Crystal record: MgTl2NiF7 (Imma)

The starting structure is that of Na2MgCrF7 (Imma), with Cr replaced by Ni, and Na replaced by Tl.

Method
VASP relaxed the atoms and the lattice in PBE+U, with PBE PAW potentials (F, Mg, Ni_pv, Tl_d), a 520 eV cutoff, Gaussian smearing of 0.05 eV, U = 6.2 eV on Ni d and 4×4×4 k-points along the computed cell's own vectors. r2SCAN was run once at that geometry, with no U, from the same starting spins. The spins are collinear and spin–orbit coupling is left out, so no moment has an orbital part. An atom's moment is the part within a sphere round it, so the atoms' moments needn't add up to the cell's. In a test, such moments on V to Ni lay typically 0.2 to 0.4 μB from measured ordered moments. In a test, a search of spin orders like the one below ended with antiparallel spins for three in four known antiferromagnets, and with parallel ones for seven in eight ferromagnets.

Computing times, on virtual CPUs of a shared server
Method | k-points | Work | Runs | Total CPU time
PBE+U (VASP) | 4×4×4 | 1 cell of 22 atoms, relaxed | 12 | 14 h
r2SCAN (VASP) | 4×4×4 | 1 cell of 22 atoms, fixed geometry | 1 | 2.2 h
A total includes any relaxation, mostly from another method's geometry, and further runs for band edges, spin states, other properties or references, whose cells and meshes can differ.

A machine-learned potential finds that the relaxed structure, once disturbed, distorts and gains about 17 meV per atom or more. In a metal, r2SCAN tends to overstate moments. The PBE+U formation energy is against the pure elements, each relaxed by the same method but with no U on Ni. It includes the fitted corrections of Wang et al. (2021) that the Materials Project uses: −0.462 eV for each F and −2.541 eV for each Ni. In a test on known compounds, such values lay typically 0.05 eV per atom from measured enthalpies, and over 0.18 in one case of ten. It doesn't show whether the crystal is stable against other compounds.

Results
Net spin moment of the 22-atom cell: PBE+U gives 0.00 μB, r2SCAN gives 0.00 μB
Formation energy: PBE+U gives −2.575 eV/atom
Volume: PBE+U gives 14.88 Å³ per atom

In PBE+U the state given has antiparallel spins that cancel, and no gap or one of under 0.1 eV. Its spins started with sizes of 1 μB on Ni. The crystal was first relaxed from a start with parallel spins, and one other pattern of signs was then tried at that geometry. That lay 4 meV per atom of Ni below the first state, so it was relaxed in its turn and is the one given. The first had antiparallel spins that don't cancel, with a net moment of 2.05 μB for this cell. So small a difference leaves the true order open. The relaxation kept the symmetry of the atoms and their starting spins. Any distortions of under 0.02 Å were then averaged out.

Structure
The crystal is orthorhombic (Imma). Its 22-atom cell in POSCAR format:
MgTl2NiF7
1.0
-3.7053 5.5177 4.0018
3.7053 -5.5177 4.0018
3.7053 5.5177 -4.0018
F Mg Ni Tl
14 2 2 4
Direct
0.8018 0.7278 0.0739
0.1539 0.7278 0.4261
0.5465 0.6324 0.3199
0.8125 0.2266 0.1801
0.8125 0.6324 0.586
0.5465 0.2266 0.914
0.4535 0.7734 0.086
0.1875 0.3676 0.414
0.1875 0.7734 0.8199
0.4535 0.3676 0.6801
0.5795 0.8295 0.75
0.1982 0.2722 0.9261
0.8461 0.2722 0.5739
0.4205 0.1705 0.25
0.5 0 0
0.5 0.5 0.5
0.5 0.5 0
0 0.5 0.5
0 0 0
0.5 0 0.5
0 0.5 0
0 0 0.5

Spin moments in μB, in the same order of atoms:
PBE+U: −0.08 0.08 0.07 −0.07 −0.07 0.07 0.07 −0.07 −0.07 0.07 0.00 −0.08 0.08 0.00 0.00 0.00 1.83 −1.83 −0.37 0.37 0.00 0.00
r2SCAN: −0.07 0.07 0.08 −0.08 −0.08 0.08 0.08 −0.08 −0.08 0.08 0.00 −0.07 0.07 0.00 0.00 0.00 1.75 −1.75 −0.37 0.37 0.00 0.00